KAuTe5 (Ibam)

KAuTe5 was derived from KAuS5 (Ibam) by replacing S by Te.

The geometry is from PBE (VASP, 520 eV cutoff) under symmetry constraints. Single-point runs followed with the hybrid HSE06@PBE (GPAW) and r2SCAN+D3(BJ) (GPAW). Values from the machine-learned potential MACE-MPA-0+D3(BJ) follow a separate relaxation.

Computing times, on virtual CPUs of a shared server
Method | k-points | One run
PBE (VASP) | 3×3×3 | not given
r2SCAN+D3(BJ) (GPAW) | 3×3×3 | 51 min on 8 CPUs
HSE06@PBE (GPAW) | 2×2×2 | 17 min on 8 CPUs
MACE-MPA-0+D3(BJ) | n/a | under 1 s on 1 CPU
One run is the wall time to compute the 28-atom cell from scratch, at fixed geometry with those k-points, plus any analysis of its bands, orbitals and charges, which differs between methods.

Spin-orbit coupling is left out of the properties listed below, though the crystal holds Te. A review of the runs doubts the volume per atom, band gap and formation energy from LDA (SIESTA), as this method may have relaxed the cell to another structure than the given one.

The crystal is orthorhombic, Ibam (No. 72), with a = 9.739 Å, b = 12.480 Å, c = 18.315 Å. Its sites are Te 16k (0.261, 0.3319, 0.1220), 16k (0.294, 0.1151, 0.1577), 8j (0.426, 0.3598, 0); K 4a (0, 0, 1/4), 4d (0, 1/2, 0); Au 8g (0, 0.3800, 1/4). K has 8 Te at 3.63 to 3.98 Å.

Band gap (eV): PBE gives 0.45, HSE06@PBE gives 0.89, r2SCAN+D3(BJ) gives 0.63
Formation energy (eV/atom): PBE gives −0.260, MACE-MPA-0+D3(BJ) gives −0.215
Volume per atom (Å³): PBE gives 39.75, MACE-MPA-0+D3(BJ) gives 31.95
Bulk modulus (GPa): MACE-MPA-0+D3(BJ) gives 26
Harmonic-mean electron mass (m_e): PBE gives 0.350
Harmonic-mean hole mass (m_e): PBE gives 0.38

In PBE the gap is indirect; the valence edge is mainly Te p; the conduction edge is mainly Te p. Local-orbital LDA in the program SIESTA disagrees on the band gap, giving 0.00 eV.

At 0 K, MACE-MPA-0+D3(BJ) finds it unstable, with imaginary vibration at the zone centre (down to 27i cm⁻¹).